Relaxed structures: Al3B5N8

In Al3B5N8, every N atom was replaced by P or As. Each began in the structure of Al3B5N8, and the atoms and the lattice relaxed within its symmetry.

Al3B5As8 (Pm), unstable to distortion according to a learned potential, relaxed in PBE+D3(BJ) (VASP):
{"group": "Pm", "cell": {"a": 6.003, "b": 3.411, "c": 13.563, "beta": 99.38}, "sites": [["Al", "1a", 0.8717, 0, 0.0778], ["Al", "1b", 0.5862, 0.5, 0.5483], ["Al", "1b", 0.7716, 0.5, 0.7985], ["As", "1a", 0.2527, 0, 0.0362], ["As", "1a", 0.3821, 0, 0.4294], ["As", "1a", 0.5684, 0, 0.6909], ["As", "1a", 0.7514, 0, 0.251], ["As", "1b", 0.1799, 0.5, 0.8098], ["As", "1b", 0.2608, 0.5, 0.2458], ["As", "1b", 0.6738, 0.5, 0.9637], ["As", "1b", 0.9932, 0.5, 0.5469], ["B", "1a", 0.1066, 0, 0.4956], ["B", "1a", 0.2857, 0, 0.7511], ["B", "1a", 0.4, 0, 0.1867], ["B", "1b", 0.3322, 0.5, 0.9616], ["B", "1b", 0.9171, 0.5, 0.2066]]}
